Computed properties of Ge3N (Cmmm)

Ge3N was derived from C3N (Cmmm) by replacing C by Ge.

Method
We optimised the atoms and lattice with plane-wave r2SCAN+rVV10 in VASP, keeping the symmetry. For comparison we relaxed it with rev-vdW-DF2 (VASP) and optPBE-vdW (VASP).

Computing times, on virtual CPUs of a shared Intel Xeon server
Method | k-points | One run
r2SCAN+rVV10 (VASP) | 5×5×3 | 3 min on 4 CPUs
rev-vdW-DF2 (VASP) | 5×5×3 | 5.3 min on 1 CPU
optPBE-vdW (VASP) | 5×5×3 | 4.5 min on 1 CPU
LAK (VASP) | 5×5×3 | 5.9 min on 1 CPU
HSE12s (VASP) | 3×3×2 | 4 min on 16 CPUs
HSE06 (VASP) | 8×8×6 | 2.1 h on 16 CPUs
One run is the wall time to compute the 8-atom cell from scratch, at fixed geometry with those k-points, plus any analysis of its bands, orbitals and charges, which differs between methods. HSE06 (VASP) takes its exact exchange from every second k-point along each axis.

The cell's proportions changed by 58% as it relaxed. A machine-learned potential finds that this structure, once disturbed, distorts and gains at least 93 meV per atom. optPBE-vdW is a nonlocal van der Waals functional whose exchange was fitted to molecular dimers.

Structure
The crystal is orthorhombic, Cmmm (No. 65), with a = 6.989 Å, b = 12.084 Å, c = 6.539 Å. Its sites are Ge 4g (0.166, 0, 0), 8p (0.167, 0.3332, 0); N 4j (0, 0.4541, 1/2).

Properties
Method | Formation energy (eV/atom) | Volume per atom (Å³) | Highest TO phonon at Γ (cm⁻¹)
r2SCAN+rVV10 | 0.544 | 34.52 | n/a
rev-vdW-DF2 | 0.503 | 35.97 | 2389
optPBE-vdW | 0.469 | 36.43 | n/a

It has no band gap in r2SCAN+rVV10.

Stability
At 0 K, rev-vdW-DF2 finds it unstable, with imaginary vibration at the zone centre (down to 143i cm⁻¹). In r2SCAN+rVV10 it is unstable against its elements.